Relaxed structures: TaTi3Si4

A uniaxial stress strained TaTi3Si4 along [100]. Positive strain is tensile. Indices refer to the conventional cell of the ordered crystal (Pmmm). The atoms and the rest of the lattice relaxed, so that the only stress is the imposed one.

TaTi3Si4 (Pmmm), -1.6% uniaxial strain along [100], relaxed in PBEsol (Quantum ESPRESSO):
{"group": "Pmmm", "cell": {"a": 3.497, "b": 4.325, "c": 7.617}, "sites": [["Si", "2q", 0, 0, 0.2492], ["Si", "2t", 0.5, 0.5, 0.2452], ["Ta", "1g", 0, 0.5, 0.5], ["Ti", "1b", 0.5, 0, 0], ["Ti", "1d", 0.5, 0, 0.5], ["Ti", "1e", 0, 0.5, 0]]}

TaTi3Si4 (Pmmm), -1.6% uniaxial strain along [100], relaxed in LDA (VASP):
{"group": "Pmmm", "cell": {"a": 3.471, "b": 4.289, "c": 7.596}, "sites": [["Si", "2q", 0, 0, 0.2488], ["Si", "2t", 0.5, 0.5, 0.2447], ["Ta", "1g", 0, 0.5, 0.5], ["Ti", "1b", 0.5, 0, 0], ["Ti", "1d", 0.5, 0, 0.5], ["Ti", "1e", 0, 0.5, 0]]}

TaTi3Si4 (Pmmm), -0.8% uniaxial strain along [100], relaxed in PBEsol (Quantum ESPRESSO):
{"group": "Pmmm", "cell": {"a": 3.526, "b": 4.321, "c": 7.584}, "sites": [["Si", "2q", 0, 0, 0.2492], ["Si", "2t", 0.5, 0.5, 0.2452], ["Ta", "1g", 0, 0.5, 0.5], ["Ti", "1b", 0.5, 0, 0], ["Ti", "1d", 0.5, 0, 0.5], ["Ti", "1e", 0, 0.5, 0]]}

TaTi3Si4 (Pmmm), -0.8% uniaxial strain along [100], relaxed in LDA (VASP):
{"group": "Pmmm", "cell": {"a": 3.5, "b": 4.284, "c": 7.564}, "sites": [["Si", "2q", 0, 0, 0.2488], ["Si", "2t", 0.5, 0.5, 0.2447], ["Ta", "1g", 0, 0.5, 0.5], ["Ti", "1b", 0.5, 0, 0], ["Ti", "1d", 0.5, 0, 0.5], ["Ti", "1e", 0, 0.5, 0]]}

TaTi3Si4 (Pmmm), +0.8% uniaxial strain along [100], relaxed in PBEsol (Quantum ESPRESSO):
{"group": "Pmmm", "cell": {"a": 3.583, "b": 4.31, "c": 7.521}, "sites": [["Si", "2q", 0, 0, 0.2491], ["Si", "2t", 0.5, 0.5, 0.2452], ["Ta", "1g", 0, 0.5, 0.5], ["Ti", "1b", 0.5, 0, 0], ["Ti", "1d", 0.5, 0, 0.5], ["Ti", "1e", 0, 0.5, 0]]}

TaTi3Si4 (Pmmm), +0.8% uniaxial strain along [100], relaxed in LDA (VASP):
{"group": "Pmmm", "cell": {"a": 3.556, "b": 4.272, "c": 7.502}, "sites": [["Si", "2q", 0, 0, 0.2487], ["Si", "2t", 0.5, 0.5, 0.2447], ["Ta", "1g", 0, 0.5, 0.5], ["Ti", "1b", 0.5, 0, 0], ["Ti", "1d", 0.5, 0, 0.5], ["Ti", "1e", 0, 0.5, 0]]}

TaTi3Si4 (Pmmm), +1.6% uniaxial strain along [100], relaxed in PBEsol (Quantum ESPRESSO):
{"group": "Pmmm", "cell": {"a": 3.611, "b": 4.302, "c": 7.493}, "sites": [["Si", "2q", 0, 0, 0.2491], ["Si", "2t", 0.5, 0.5, 0.2452], ["Ta", "1g", 0, 0.5, 0.5], ["Ti", "1b", 0.5, 0, 0], ["Ti", "1d", 0.5, 0, 0.5], ["Ti", "1e", 0, 0.5, 0]]}

TaTi3Si4 (Pmmm), +1.6% uniaxial strain along [100], relaxed in LDA (VASP):
{"group": "Pmmm", "cell": {"a": 3.584, "b": 4.265, "c": 7.472}, "sites": [["Si", "2q", 0, 0, 0.2487], ["Si", "2t", 0.5, 0.5, 0.2447], ["Ta", "1g", 0, 0.5, 0.5], ["Ti", "1b", 0.5, 0, 0], ["Ti", "1d", 0.5, 0, 0.5], ["Ti", "1e", 0, 0.5, 0]]}

TaTi3Si4 (Pmmm), +1.6% uniaxial strain along [100], other dimensions held, relaxed in PBEsol (Quantum ESPRESSO):
{"group": "Pmmm", "cell": {"a": 3.611, "b": 4.316, "c": 7.551}, "sites": [["Si", "2q", 0, 0, 0.2493], ["Si", "2t", 0.5, 0.5, 0.2454], ["Ta", "1g", 0, 0.5, 0.5], ["Ti", "1b", 0.5, 0, 0], ["Ti", "1d", 0.5, 0, 0.5], ["Ti", "1e", 0, 0.5, 0]]}

TaTi3Si4 (Pmmm), +1.6% uniaxial strain along [100], other dimensions held, relaxed in LDA (VASP):
{"group": "Pmmm", "cell": {"a": 3.584, "b": 4.278, "c": 7.533}, "sites": [["Si", "2q", 0, 0, 0.2488], ["Si", "2t", 0.5, 0.5, 0.2449], ["Ta", "1g", 0, 0.5, 0.5], ["Ti", "1b", 0.5, 0, 0], ["Ti", "1d", 0.5, 0, 0.5], ["Ti", "1e", 0, 0.5, 0]]}
